Relaxed structures: CaIn2

Biaxial strain was applied to CaIn2 in the (11-20) plane. Positive strain is tensile. The atoms and the rest of the lattice relaxed, so that the only stress is the imposed one.

CaIn2 (P63/mmc), +1.5% biaxial strain in the (11-20) plane, relaxed in r2SCAN (VASP):
{"group": "Cmcm", "cell": {"a": 4.862, "b": 8.621, "c": 7.929}, "sites": [["Ca", "4c", 0, 0.0032, 0.75], ["In", "8f", 0, 0.334, 0.55]]}

CaIn2 (P63/mmc), +1.5% biaxial strain in the (11-20) plane, relaxed in PBEsol (VASP):
{"group": "Cmcm", "cell": {"a": 4.831, "b": 8.569, "c": 7.752}, "sites": [["Ca", "4c", 0, 0.0033, 0.75], ["In", "8f", 0, 0.3342, 0.5483]]}

CaIn2 (P63/mmc), +3% biaxial strain in the (11-20) plane, relaxed in r2SCAN (VASP):
{"group": "Cmcm", "cell": {"a": 4.823, "b": 8.748, "c": 8.046}, "sites": [["Ca", "4c", 0, 0.0065, 0.75], ["In", "8f", 0, 0.3346, 0.5504]]}

CaIn2 (P63/mmc), +3% biaxial strain in the (11-20) plane, relaxed in PBEsol (VASP):
{"group": "Cmcm", "cell": {"a": 4.787, "b": 8.696, "c": 7.867}, "sites": [["Ca", "4c", 0, 0.0068, 0.75], ["In", "8f", 0, 0.335, 0.549]]}

CaIn2 (P63/mmc), +4.5% biaxial strain in the (11-20) plane, relaxed in r2SCAN (VASP):
{"group": "Cmcm", "cell": {"a": 4.787, "b": 8.876, "c": 8.163}, "sites": [["Ca", "4c", 0, 0.0097, 0.75], ["In", "8f", 0, 0.3352, 0.5506]]}

CaIn2 (P63/mmc), +4.5% biaxial strain in the (11-20) plane, relaxed in PBEsol (VASP):
{"group": "Cmcm", "cell": {"a": 4.745, "b": 8.823, "c": 7.981}, "sites": [["Ca", "4c", 0, 0.0104, 0.75], ["In", "8f", 0, 0.3359, 0.5495]]}

CaIn2 (P63/mmc), +4.5% biaxial strain in the (11-20) plane, other dimensions held, relaxed in r2SCAN (VASP):
{"group": "Cmcm", "cell": {"a": 4.904, "b": 8.876, "c": 8.163}, "sites": [["Ca", "4c", 0, 0.006, 0.75], ["In", "8f", 0, 0.3344, 0.5507]]}

CaIn2 (P63/mmc), +4.5% biaxial strain in the (11-20) plane, other dimensions held, relaxed in PBEsol (VASP):
{"group": "Cmcm", "cell": {"a": 4.874, "b": 8.823, "c": 7.981}, "sites": [["Ca", "4c", 0, 0.0062, 0.75], ["In", "8f", 0, 0.3348, 0.5492]]}
